Relaxed structures from a DFT study of Mn on Si's site in Si2ON2 (Cmc21)

They can include metastable forms and reference structures, such as a clean host or a free molecule. Learned potentials proposed many of the starting structures, and made any amorphous part.

A periodic cell (MnN64O32Si63, charge +1, atomic moments summing to 1.9 μB), relaxed in r2SCAN:
160
Lattice="-8.8846 0 9.712 8.8846 0 9.712 -8.8846 11.0019 0" pbc="T T T"
N -6.387 7.577 0.753
Si -2.889 1.93 2.445
Si -1.574 4.673 2.428
Si -6.011 7.422 2.431
Si -7.317 10.173 2.459
O -8.889 9.858 2.641
O -4.441 7.104 2.67
N -1.945 0.688 3.18
N 1.945 0.685 3.183
N -2.504 3.437 3.187
N -6.942 6.188 3.18
N -6.383 8.937 3.184
Si -1.573 0.831 4.856
Si 1.57 0.831 4.868
Si -6.015 3.588 4.851
Si -2.87 3.583 4.861
Si -7.313 6.335 4.854
Si -1.572 6.332 4.853
Si -11.75 9.081 4.859
Si -6.009 9.084 4.865
O 0 1.157 5.095
O -4.444 3.904 5.11
O -8.883 6.66 5.104
O -4.439 9.412 5.102
N -6.381 2.068 5.61
N -2.497 2.071 5.612
N 2.501 2.07 5.61
N -6.946 4.822 5.608
N -1.942 4.823 5.61
N -6.381 7.571 5.609
N -2.499 7.571 5.607
N -10.823 10.322 5.609
N -6.944 10.322 5.612
Si -5.976 1.948 7.266
Si -2.846 1.924 7.287
Si 2.865 1.922 7.287
Si -7.324 4.679 7.276
Si -1.568 4.678 7.281
Si 1.57 4.668 7.281
Si -11.748 7.425 7.284
Si -6.012 7.423 7.283
Si -2.871 7.418 7.279
Si -10.45 10.174 7.282
Si -7.312 10.171 7.288
Si -1.589 10.173 7.285
O -4.426 1.604 7.543
O 4.436 1.598 7.528
O -8.887 4.339 7.533
O 0.001 4.347 7.528
O -4.442 7.092 7.529
O -8.882 9.841 7.529
N -6.89 0.654 8.02
N -1.93 0.681 8.041
N 1.94 0.681 8.039
N -6.391 3.43 8.039
N -2.486 3.434 8.039
N 2.495 3.432 8.039
N -10.823 6.184 8.039
N -6.941 6.179 8.037
N -1.94 6.185 8.037
N 1.945 6.179 8.035
N -11.379 8.935 8.039
N -6.383 8.931 8.039
N -2.503 8.929 8.037
Si -1.562 0.827 9.715
Si 1.575 0.828 9.714
Si 7.211 0.828 9.71
Mn -7.339 0.87 9.72
Si -11.775 3.595 9.708
Si -5.986 3.627 9.693
Si -2.843 3.58 9.712
Si 2.861 3.582 9.713
Si -10.459 6.327 9.712
Si -7.319 6.334 9.709
Si -1.569 6.332 9.71
Si 1.566 6.328 9.705
Si -14.864 9.052 9.686
Si -11.736 9.082 9.712
Si -6.018 9.079 9.712
Si -2.88 9.065 9.709
O -4.421 3.919 9.949
O -13.317 9.423 9.949
O 0.006 1.158 9.965
O -8.973 1.252 9.994
O 4.428 3.929 9.955
O -8.887 6.651 9.962
O 0.001 6.672 9.954
O -4.445 9.403 9.959
N -6.303 2.083 10.479
N -2.494 2.068 10.468
N 2.502 2.071 10.469
N 6.328 2.074 10.471
N -10.831 4.816 10.466
N -6.944 4.814 10.465
N -1.926 4.821 10.466
N 1.934 4.825 10.465
N -11.386 7.57 10.464
N -6.386 7.565 10.465
N -2.5 7.567 10.468
N -15.812 10.307 10.463
N -10.818 10.32 10.471
N -6.941 10.319 10.468
N -1.958 10.318 10.464
Si -2.843 1.923 12.145
Si 2.862 1.924 12.143
Si -7.315 4.672 12.142
Si -1.567 4.678 12.142
Si 1.569 4.676 12.14
Si -11.751 7.427 12.139
Si -6.012 7.421 12.137
Si -2.87 7.422 12.142
Si -10.447 10.172 12.144
Si -7.311 10.172 12.14
Si -1.588 10.178 12.141
Si -5.979 1.918 12.189
O -4.418 1.578 12.401
O 4.431 1.596 12.408
O -8.885 4.339 12.38
O 0.002 4.348 12.393
O -4.442 7.096 12.385
O -8.879 9.838 12.391
N -1.92 0.685 12.899
N 1.937 0.682 12.899
N -6.377 3.433 12.894
N -2.497 3.437 12.892
N 2.497 3.437 12.895
N -10.825 6.185 12.891
N -6.942 6.179 12.891
N -1.94 6.186 12.895
N -11.383 8.936 12.894
N -6.38 8.932 12.893
N -2.499 8.935 12.895
Si -1.568 0.83 14.574
Si 1.569 0.827 14.568
Si -6.01 3.583 14.577
Si -2.866 3.584 14.566
Si -7.316 6.329 14.563
Si -1.569 6.332 14.568
Si -11.753 9.08 14.566
Si -6.003 9.073 14.561
O 0.004 1.155 14.836
O -4.439 3.906 14.815
O -8.884 6.658 14.812
O -4.438 9.408 14.818
N -2.499 2.072 15.321
N -6.942 4.821 15.32
N -1.941 4.822 15.323
N -6.382 7.565 15.316
N -2.497 7.571 15.323
N -10.824 10.319 15.325
N -6.944 10.312 15.323
Si -2.883 1.935 16.987
Si -1.575 4.674 16.996
Si -6.005 7.401 16.982
Si -7.322 10.128 16.98
O -4.436 7.096 17.243
O -8.891 9.877 17.264
N -1.967 0.683 17.749
N -6.384 8.917 17.742
N -2.508 3.437 17.751

A periodic cell (MnN64O32Si63, charge -1, atomic moments summing to 3.7 μB), relaxed in r2SCAN:
160
Lattice="-8.8846 0 9.712 8.8846 0 9.712 -8.8846 11.0019 0" pbc="T T T"
N -6.334 7.488 0.742
Si -1.581 4.667 2.434
Si -6.018 7.405 2.427
Si -7.355 10.147 2.408
Si -2.937 1.93 2.458
O -4.445 7.092 2.715
O -8.926 9.864 2.771
N -2.003 0.686 3.2
N 1.958 0.655 3.162
N -2.523 3.441 3.193
N -6.952 6.166 3.181
N -6.412 8.906 3.184
Si 1.573 0.804 4.827
Si -6.021 3.566 4.848
Si -6.029 9.059 4.848
Si -1.581 0.831 4.857
Si -2.877 3.587 4.868
Si -7.319 6.313 4.856
Si -1.574 6.336 4.862
Si -11.769 9.08 4.87
Si -2.879 9.09 4.879
O -0.001 1.135 5.08
O -4.452 3.912 5.103
O -8.89 6.647 5.108
O -4.457 9.394 5.11
N -6.362 2.048 5.58
N 2.497 2.038 5.609
N -2.478 2.087 5.621
N -6.958 4.8 5.605
N -1.953 4.831 5.619
N -6.386 7.548 5.612
N -2.495 7.578 5.625
N -10.851 10.328 5.625
N -6.957 10.298 5.606
Si -5.985 1.909 7.264
Si -2.842 1.937 7.292
Si 2.866 1.896 7.28
Si -7.316 4.648 7.284
Si 1.57 4.65 7.277
Si -1.57 4.683 7.29
Si -11.759 7.421 7.298
Si -6.023 7.407 7.286
Si -2.871 7.432 7.298
Si -10.473 10.174 7.296
Si -7.327 10.159 7.277
Si -1.562 10.185 7.322
O -4.407 1.632 7.519
O 4.441 1.576 7.537
O -8.894 4.331 7.536
O -0.003 4.345 7.525
O -4.445 7.099 7.536
O -8.9 9.835 7.529
N -6.858 0.626 7.908
N 1.93 0.664 8.04
N -6.371 3.423 8.024
N 2.48 3.402 8.036
N 1.944 6.149 8.035
N -6.957 6.168 8.033
N -6.402 8.918 8.033
N -1.938 0.684 8.053
N -2.466 3.437 8.054
N -10.831 6.183 8.054
N -1.942 6.19 8.051
N -11.407 8.937 8.052
N -2.503 8.94 8.06
Mn -7.49 0.85 9.662
Si -1.592 0.832 9.73
Si 1.559 0.811 9.714
Si -5.978 3.583 9.711
Si -2.861 3.599 9.719
Si 2.832 3.566 9.711
Si 5.944 3.595 9.73
Si -10.477 6.33 9.729
Si -7.33 6.314 9.709
Si -1.565 6.334 9.726
Si 1.571 6.302 9.708
Si -14.943 9.037 9.71
Si -11.797 9.087 9.725
Si -6.037 9.063 9.707
Si -2.889 9.072 9.731
Si 7.227 0.862 9.808
O -4.411 4.018 9.903
O 4.382 3.984 9.946
O -0.013 1.142 9.972
O -8.902 6.646 9.969
O 0.006 6.678 9.955
O -13.368 9.407 9.96
O -4.467 9.385 9.956
O -9.103 1.317 10.359
N 2.498 2.047 10.467
N -6.265 2.131 10.485
N -2.518 2.08 10.485
N 6.178 2.064 10.476
N -10.859 4.816 10.478
N -6.945 4.818 10.457
N -1.915 4.821 10.483
N 1.872 4.778 10.461
N -11.403 7.578 10.483
N -6.401 7.555 10.46
N -2.504 7.563 10.48
N -15.971 10.137 10.459
N -10.863 10.326 10.485
N -6.962 10.301 10.465
N -1.993 10.313 10.497
Si -6.004 1.917 12.121
Si -7.315 4.641 12.127
Si 1.547 4.661 12.143
Si -6.027 7.398 12.13
Si -7.33 10.154 12.14
Si -2.88 1.925 12.165
Si 2.832 1.91 12.151
Si -1.581 4.674 12.161
Si -11.765 7.426 12.16
Si -2.883 7.422 12.153
Si -10.471 10.176 12.154
Si -1.598 10.183 12.164
O -8.895 4.342 12.381
O -0.017 4.339 12.427
O -4.453 7.075 12.38
O -8.902 9.82 12.377
O -4.434 1.591 12.461
O 4.389 1.592 12.47
N -1.933 0.687 12.913
N 1.901 0.668 12.888
N -6.397 3.418 12.914
N -2.508 3.437 12.917
N 2.478 3.427 12.889
N -10.828 6.185 12.901
N -6.954 6.16 12.884
N -1.954 6.185 12.912
N -11.397 8.939 12.915
N -6.389 8.912 12.875
N -2.526 8.931 12.91
Si -6.026 9.044 14.55
Si -1.571 0.83 14.592
Si 1.569 0.802 14.575
Si -6.023 3.554 14.573
Si -2.878 3.575 14.592
Si -7.315 6.303 14.557
Si -1.58 6.329 14.584
O 0.001 1.15 14.839
O -4.452 3.889 14.838
O -8.884 6.647 14.817
O -4.46 9.389 14.821
N -6.953 4.796 15.319
N -1.958 4.823 15.343
N -6.374 7.53 15.308
N -2.497 7.575 15.34
N -6.982 10.261 15.275
N -2.491 2.072 15.353
N -10.846 10.332 15.358
Si -2.866 1.918 17.029
Si -1.582 4.668 17.017
Si -6.013 7.387 16.985
Si -7.294 10.137 16.97
O -4.44 7.063 17.236
O -8.879 9.838 17.237
N -6.391 8.881 17.734
N -1.923 0.696 17.807
N -2.527 3.441 17.775

A periodic cell (MnN64O32Si63, charge -3, atomic moments summing to 3.8 μB), relaxed in r2SCAN:
160
Lattice="-8.8846 0 9.712 8.8846 0 9.712 -8.8846 11.0019 0" pbc="T T T"
N -6.319 7.508 0.744
O -0.318 0.788 1.505
Si -10.213 10.393 2.299
Si -2.861 1.923 2.409
Si -1.567 4.674 2.414
Si -5.993 7.421 2.427
Si -7.298 10.152 2.43
O -4.422 7.056 2.684
O -8.823 9.734 2.897
N 2.019 0.648 3.221
N -2.499 3.449 3.177
N -6.931 6.18 3.186
N -6.33 8.909 3.208
N -2.074 0.671 3.256
Si 1.569 0.814 4.845
Si -2.867 3.581 4.848
Si -1.559 6.328 4.847
Si -11.713 9.118 4.772
Si -1.599 0.83 4.861
Si -6.011 3.577 4.859
Si -7.308 6.328 4.857
Si -6.011 9.073 4.866
O -0.01 1.144 5.09
O -4.437 3.934 5.084
O -8.881 6.647 5.101
O -4.438 9.39 5.147
N -6.363 2.075 5.597
N -2.504 2.088 5.631
N 2.472 2.068 5.632
N -6.939 4.821 5.613
N -1.933 4.821 5.604
N -6.389 7.563 5.625
N -2.496 7.56 5.598
N -10.837 10.332 5.635
N -6.941 10.312 5.631
Si -6.083 1.895 7.316
Si -2.912 1.929 7.291
Si 2.861 1.924 7.291
Si -7.306 4.667 7.292
Si -1.575 4.67 7.28
Si 1.572 4.68 7.29
Si -11.756 7.444 7.256
Si -6.022 7.417 7.292
Si -2.876 7.422 7.274
Si -10.472 10.186 7.29
Si -7.321 10.174 7.292
Si -1.588 10.183 7.287
O -4.476 1.603 7.536
O 4.432 1.626 7.524
O -0.002 4.347 7.53
O -8.892 4.371 7.51
O -4.449 7.076 7.517
O -8.896 9.87 7.556
N -7.085 0.711 7.915
N -1.968 0.693 8.048
N -6.379 3.449 8.04
N -2.502 3.436 8.039
N 2.483 3.432 8.048
N -10.835 6.198 8.024
N -6.955 6.188 8.043
N -1.939 6.183 8.027
N 1.95 6.184 8.038
N -11.381 8.936 8.043
N -6.402 8.927 8.046
N -2.54 8.928 8.008
N 1.937 0.681 8.052
Si -1.601 0.84 9.718
Si 1.555 0.829 9.719
Si -6.014 3.556 9.737
Si -2.884 3.603 9.71
Si 2.867 3.576 9.716
Si -10.465 6.334 9.699
Si -7.316 6.328 9.719
Si -1.57 6.34 9.704
Si 1.588 6.327 9.716
Si -14.942 9.092 9.735
Si -11.775 9.082 9.71
Si -6.027 9.08 9.717
Si -2.878 9.09 9.695
Si 7.536 0.846 9.774
Mn -7.861 0.912 9.757
O 4.438 3.907 9.947
O -4.435 3.992 9.919
O -8.893 6.67 9.944
O 0.009 6.653 9.946
O -13.337 9.383 9.939
O -4.463 9.398 9.943
O -0.021 1.155 9.959
N 6.389 2.068 10.448
N -2.518 7.56 10.435
N -1.949 10.289 10.398
N -6.359 2.137 10.514
N -2.519 2.087 10.471
N 2.477 2.07 10.47
N -10.836 4.827 10.454
N -6.936 4.842 10.471
N -1.92 4.821 10.457
N 1.924 4.802 10.466
N -11.378 7.576 10.467
N -6.394 7.573 10.47
N -15.884 10.187 10.516
N -10.845 10.327 10.469
N -6.963 10.319 10.47
Si -6.024 1.918 12.118
Si -2.884 1.942 12.15
Si 2.858 1.929 12.144
Si -7.294 4.66 12.139
Si -1.577 4.7 12.137
Si 1.568 4.679 12.143
Si -11.75 7.422 12.138
Si -5.988 7.424 12.137
Si -2.823 7.514 12.131
Si -10.471 10.186 12.142
Si -7.318 10.174 12.15
O -4.435 1.629 12.445
O 4.43 1.651 12.357
O -8.879 4.377 12.379
O -0.006 4.361 12.391
O -4.409 7.146 12.379
O -8.897 9.85 12.38
N -2.42 9.008 12.838
N -1.937 0.7 12.888
N 1.939 0.683 12.897
N -6.403 3.428 12.932
N 2.485 3.439 12.896
N -2.497 3.456 12.895
N -10.806 6.192 12.885
N -6.91 6.179 12.897
N -1.936 6.212 12.878
N -11.399 8.94 12.891
N -6.389 8.928 12.885
Si -1.571 0.833 14.571
Si 1.585 0.823 14.59
Si -6.026 3.567 14.581
Si -2.877 3.585 14.57
Si -7.29 6.329 14.566
Si -1.574 6.352 14.551
Si -11.755 9.082 14.572
Si -5.998 9.082 14.558
O 0.004 1.161 14.791
O -4.45 3.902 14.828
O -8.869 6.652 14.802
O -4.42 9.401 14.765
N -2.502 2.077 15.317
N -6.939 4.822 15.336
N -1.956 4.839 15.312
N -6.368 7.567 15.316
N -2.487 7.6 15.3
N -10.83 10.321 15.303
N -6.952 10.291 15.293
Si -2.857 1.901 17.007
Si -1.583 4.68 16.986
Si -6.018 7.447 17
Si -7.348 10.194 16.998
O -4.44 7.105 17.22
O -8.915 9.749 17.163
N -1.977 0.662 17.738
N -2.508 3.442 17.735
N -6.396 8.94 17.749
Si -2.865 3.553 19.417

A periodic cell (MnN64O32Si63, charge -2, atomic moments summing to 4.5 μB), relaxed in r2SCAN:
160
Lattice="-8.8846 0 9.712 8.8846 0 9.712 -8.8846 11.0019 0" pbc="T T T"
N -6.299 7.479 0.73
Si -2.967 1.926 2.435
Si -1.579 4.661 2.42
Si -6.009 7.417 2.419
Si -7.318 10.156 2.398
O -4.435 7.095 2.711
O -8.906 9.898 2.759
N -2.01 0.697 3.178
N 1.988 0.664 3.17
N -2.522 3.435 3.173
N -6.942 6.175 3.175
N -6.413 8.897 3.205
Si -1.586 0.839 4.834
Si 1.574 0.809 4.818
Si -6.006 3.579 4.83
Si -2.873 3.591 4.849
Si -7.312 6.315 4.85
Si -11.76 9.088 4.847
Si -1.568 6.336 4.852
Si -6.03 9.06 4.854
O -0.005 1.137 5.062
O -4.438 3.954 5.075
O -8.885 6.65 5.097
O -4.455 9.386 5.117
N -6.326 2.063 5.538
N -2.484 2.09 5.609
N 2.475 2.051 5.616
N -6.951 4.805 5.599
N -1.943 4.829 5.608
N -6.389 7.55 5.617
N -2.495 7.575 5.613
N -10.848 10.336 5.61
N -6.952 10.307 5.609
Si -6.024 1.902 7.247
Si -2.869 1.934 7.281
Si 2.848 1.906 7.281
Si -7.306 4.643 7.282
Si -1.571 4.681 7.281
Si 1.571 4.666 7.28
Si -11.753 7.423 7.281
Si -6.026 7.405 7.285
Si -2.876 7.431 7.288
Si -10.472 10.182 7.282
Si -7.326 10.163 7.275
Si -1.57 10.186 7.303
O -4.43 1.624 7.506
O 4.424 1.593 7.514
O -8.894 4.343 7.517
O -0.002 4.36 7.523
O -4.448 7.091 7.525
O -8.9 9.842 7.522
N -6.988 0.681 7.78
N -1.947 0.688 8.044
N 1.924 0.666 8.042
N -6.352 3.435 8.018
N -2.457 3.427 8.042
N 2.462 3.407 8.039
N -10.827 6.184 8.042
N -6.963 6.173 8.03
N -1.943 6.189 8.039
N 1.955 6.165 8.027
N -11.382 8.931 8.039
N -6.405 8.92 8.034
N -2.524 8.942 8.04
Si -1.601 0.845 9.722
Si 1.557 0.822 9.715
Mn -7.474 0.93 9.69
Si -5.93 3.583 9.707
Si -2.855 3.621 9.706
Si 2.822 3.584 9.711
Si 5.912 3.593 9.714
Si -10.473 6.311 9.72
Si -7.323 6.293 9.708
Si -1.553 6.349 9.71
Si 1.579 6.322 9.7
Si -14.935 9.055 9.709
Si -11.772 9.078 9.712
Si -6.04 9.063 9.708
Si -2.882 9.09 9.715
Si 7.197 0.91 9.772
O -4.38 4.126 9.848
O 4.361 4.056 9.917
O 0.014 6.716 9.93
O -13.337 9.375 9.932
O -0.018 1.164 9.964
O -8.898 6.62 9.964
O -4.467 9.374 9.963
O -9.21 1.522 10.251
N 6.047 2.046 10.444
N 1.837 4.786 10.449
N -6.403 7.549 10.447
N -6.084 2.149 10.51
N -2.536 2.093 10.479
N 2.503 2.058 10.466
N -10.869 4.801 10.467
N -6.928 4.805 10.459
N -1.88 4.828 10.469
N -11.38 7.569 10.474
N -2.5 7.574 10.463
N -15.902 10.132 10.493
N -10.848 10.33 10.469
N -6.972 10.306 10.457
N -1.982 10.335 10.471
Si -5.95 1.921 12.133
Si -7.304 4.636 12.125
Si 1.547 4.676 12.136
Si -11.757 7.426 12.148
Si -6.021 7.396 12.115
Si -2.872 7.436 12.136
Si -10.46 10.177 12.141
Si -7.33 10.155 12.137
Si -1.575 10.204 12.135
Si -2.87 1.931 12.169
Si 2.824 1.917 12.157
Si -1.572 4.686 12.152
O -8.89 4.356 12.38
O -4.443 7.079 12.36
O -8.898 9.787 12.36
O 4.371 1.592 12.52
O -0.013 4.354 12.451
O -4.397 1.585 12.569
N -1.892 0.698 12.89
N 1.879 0.674 12.877
N -6.394 3.421 12.924
N 2.487 3.449 12.87
N -2.508 3.455 12.902
N -10.821 6.184 12.891
N -6.944 6.162 12.881
N -1.946 6.197 12.897
N -11.394 8.944 12.901
N -6.377 8.91 12.856
N -2.509 8.943 12.888
Si -6.024 9.047 14.535
Si -1.556 0.836 14.579
Si 1.579 0.807 14.584
Si -6.028 3.558 14.576
Si -2.884 3.583 14.578
Si -7.306 6.305 14.554
Si -1.574 6.333 14.571
Si -11.762 9.091 14.578
O 0.008 1.169 14.836
O -4.456 3.895 14.843
O -8.878 6.648 14.808
O -4.453 9.387 14.798
N -7.002 10.241 15.235
N -2.493 2.077 15.327
N -6.955 4.801 15.323
N -1.961 4.83 15.331
N -6.361 7.53 15.295
N -2.488 7.582 15.322
N -10.846 10.336 15.331
Si -2.88 1.919 17.001
Si -1.584 4.664 17.007
Si -6.012 7.418 16.982
Si -7.323 10.165 16.951
O -4.435 7.076 17.218
O -8.902 9.78 17.196
N -6.39 8.91 17.722
N -1.966 0.686 17.772
N -2.544 3.442 17.757

A periodic cell (MnN64O32Si63, atomic moments summing to 2.8 μB), relaxed in r2SCAN:
160
Lattice="-8.8846 0 9.712 8.8846 0 9.712 -8.8846 11.0019 0" pbc="T T T"
N -6.379 7.555 0.74
Si -2.921 1.933 2.444
Si -1.58 4.671 2.425
Si -6.02 7.42 2.42
Si -7.335 10.168 2.429
O -4.447 7.104 2.674
O -8.908 9.856 2.681
N -1.974 0.691 3.181
N 1.949 0.667 3.176
N -2.517 3.442 3.183
N -6.949 6.181 3.173
N -6.4 8.927 3.177
Si -1.579 0.834 4.848
Si 1.57 0.816 4.848
Si -6.018 3.573 4.839
Si -7.316 6.321 4.849
Si -6.018 9.07 4.849
Si -2.875 3.589 4.857
Si -1.574 6.337 4.851
Si -11.761 9.082 4.857
O -0.001 1.146 5.083
O -4.45 3.909 5.1
O -8.886 6.653 5.101
O -4.448 9.405 5.098
N -6.367 2.051 5.578
N -2.485 2.083 5.609
N 2.501 2.053 5.603
N -6.953 4.805 5.599
N -1.95 4.83 5.609
N -6.382 7.557 5.602
N -2.497 7.578 5.611
N -10.839 10.328 5.609
N -6.95 10.306 5.603
Si -5.978 1.91 7.248
Si -2.841 1.934 7.282
Si 2.869 1.908 7.277
Si -7.32 4.654 7.273
Si -1.572 4.685 7.28
Si 1.569 4.66 7.271
Si -11.75 7.424 7.285
Si -6.017 7.409 7.277
Si -2.87 7.431 7.283
Si -10.46 10.176 7.28
Si -7.318 10.163 7.277
Si -1.568 10.186 7.302
O -4.41 1.62 7.52
O 4.443 1.585 7.527
O -8.893 4.332 7.527
O -0.003 4.349 7.521
O -4.442 7.097 7.526
O -8.89 9.84 7.521
N -6.86 0.628 7.939
N -1.931 0.685 8.038
N 1.939 0.67 8.032
N -6.393 3.406 8.022
N -2.48 3.439 8.042
N 2.486 3.416 8.028
N -10.823 6.185 8.04
N -6.945 6.164 8.027
N -1.943 6.192 8.038
N 1.944 6.166 8.027
N -11.39 8.938 8.037
N -6.395 8.919 8.028
N -2.502 8.941 8.043
Mn -7.426 0.847 9.682
Si -1.572 0.831 9.714
Si 1.571 0.82 9.706
Si -6.001 3.575 9.691
Si -2.861 3.584 9.71
Si 2.844 3.58 9.703
Si 5.962 3.602 9.714
Si -10.464 6.329 9.715
Si -7.318 6.312 9.701
Si -1.574 6.335 9.712
Si 1.562 6.323 9.698
Si -14.889 9.057 9.679
Si -11.757 9.085 9.71
Si -6.029 9.065 9.701
Si -2.887 9.075 9.713
Si 7.223 0.859 9.766
O -4.433 3.929 9.93
O 4.399 3.978 9.94
O -0.003 6.675 9.947
O -13.332 9.416 9.946
O -4.46 9.394 9.95
O 0.001 1.155 9.96
O -8.888 6.642 9.959
O -9.053 1.298 10.245
N -6.32 2.075 10.476
N -2.501 2.072 10.47
N 2.506 2.061 10.458
N 6.224 2.073 10.464
N -10.844 4.818 10.466
N -6.946 4.801 10.451
N -1.937 4.824 10.469
N 1.9 4.808 10.455
N -11.387 7.577 10.468
N -6.39 7.552 10.452
N -2.505 7.569 10.467
N -15.859 10.259 10.452
N -10.835 10.325 10.469
N -6.954 10.307 10.455
N -1.981 10.321 10.474
Si -6.003 1.907 12.147
Si -2.866 1.923 12.147
Si 2.845 1.918 12.139
Si -7.317 4.652 12.126
Si -1.58 4.677 12.145
Si 1.554 4.673 12.133
Si -11.758 7.429 12.142
Si -6.018 7.405 12.124
Si -2.877 7.425 12.141
Si -10.459 10.174 12.142
Si -7.322 10.159 12.129
Si -1.596 10.184 12.142
O -4.432 1.585 12.412
O 4.405 1.593 12.447
O -8.892 4.34 12.378
O -0.012 4.346 12.398
O -4.446 7.082 12.377
O -8.892 9.826 12.379
N -1.931 0.685 12.899
N 1.913 0.674 12.877
N -6.388 3.419 12.893
N -2.506 3.436 12.898
N 2.484 3.434 12.881
N -10.829 6.186 12.891
N -6.947 6.165 12.877
N -1.947 6.188 12.897
N -11.393 8.941 12.898
N -6.383 8.919 12.87
N -2.512 8.935 12.896
Si -6.016 9.054 14.542
Si -1.569 0.832 14.576
Si 1.567 0.811 14.556
Si -6.017 3.567 14.564
Si -2.873 3.58 14.573
Si -7.315 6.313 14.55
Si -1.575 6.332 14.57
Si -11.757 9.089 14.574
O 0.003 1.155 14.827
O -4.447 3.897 14.818
O -8.883 6.652 14.806
O -4.452 9.4 14.811
N -2.494 2.073 15.332
N -6.952 4.804 15.31
N -1.951 4.824 15.326
N -6.373 7.542 15.301
N -2.495 7.576 15.325
N -10.834 10.33 15.339
N -6.972 10.278 15.275
Si -2.869 1.927 17.005
Si -1.58 4.672 17
Si -6.005 7.392 16.973
Si -7.3 10.133 16.956
O -4.434 7.077 17.233
O -8.878 9.856 17.248
N -6.38 8.899 17.723
N -1.928 0.7 17.778
N -2.522 3.443 17.758

A periodic cell (MnN32O16Si31, charge +1, net moment 2 μB), relaxed in HSE06:
80
Lattice="8.8846 -5.5009 0 -8.8846 -5.5009 0 0 -5.5009 -9.712" pbc="T T T"
Si -1.568 -10.181 -9.711
Mn -7.346 -10.13 -9.707
O -4.448 -12.568 -9.479
O 4.457 -12.598 -9.482
O 0.002 -9.852 -9.465
O -0.075 -15.256 -9.442
N -2.55 -14.43 -8.955
N 2.565 -14.433 -8.951
N -6.932 -11.674 -8.968
N -1.942 -11.688 -8.955
N 1.947 -11.686 -8.956
N 6.934 -11.683 -8.961
N -2.493 -8.939 -8.954
N 2.49 -8.923 -8.959
Si -1.565 -11.837 -7.282
Si 1.572 -11.834 -7.28
Si -2.845 -9.087 -7.279
Si 2.861 -9.08 -7.281
Si 5.997 -9.074 -7.272
Si -1.584 -6.323 -7.285
Si 1.564 -6.326 -7.26
Si -5.978 -9.09 -7.242
O -0.004 -6.639 -7.074
O 0.006 -12.175 -7.047
O -4.418 -9.424 -7.028
O 4.427 -9.399 -7.028
N -2.501 -13.069 -6.527
N 2.509 -13.075 -6.532
N -6.936 -10.32 -6.53
N -1.921 -10.325 -6.527
N 1.937 -10.322 -6.528
N 6.93 -10.318 -6.532
N -2.49 -7.573 -6.532
N 2.489 -7.568 -6.529
Si -1.566 -10.174 -4.852
Si 1.569 -10.172 -4.855
Si -6.002 -7.42 -4.856
Si -2.863 -7.422 -4.859
Si 2.874 -7.416 -4.856
Si 6.016 -7.422 -4.854
Si -1.577 -4.671 -4.86
Si 1.564 -4.669 -4.852
O 0.005 -9.854 -4.59
O -4.436 -7.1 -4.613
O 4.442 -7.102 -4.609
O -0.003 -4.347 -4.624
N -1.944 -11.683 -4.099
N 1.95 -11.683 -4.097
N -6.39 -8.93 -4.107
N -2.495 -8.931 -4.104
N 2.498 -8.93 -4.099
N 6.389 -8.931 -4.1
N -1.942 -6.181 -4.104
N 1.943 -6.179 -4.103
Si -2.878 -9.074 -2.438
Si 2.908 -9.059 -2.443
Si -7.323 -6.372 -2.442
Si -1.573 -6.335 -2.433
Si 1.559 -6.333 -2.435
Si 7.301 -6.329 -2.43
Si -2.85 -3.586 -2.43
Si 2.87 -3.599 -2.44
O -0.005 -12.121 -2.166
O -4.447 -9.402 -2.187
O 4.457 -9.401 -2.173
O -0.003 -6.668 -2.185
N -1.969 -10.325 -1.673
N 1.993 -10.348 -1.675
N -6.398 -7.591 -1.678
N -2.502 -7.572 -1.674
N 2.488 -7.579 -1.671
N 6.403 -7.582 -1.672
N -1.938 -4.829 -1.67
N 1.946 -4.832 -1.673
Si -2.875 -7.411 -0.004
Si 2.893 -7.383 -0.018
Si 1.565 -4.674 -0.003
Si 7.222 -4.672 -0.004
Si -2.855 -1.938 -0.004
Si 2.893 -1.943 -0.024
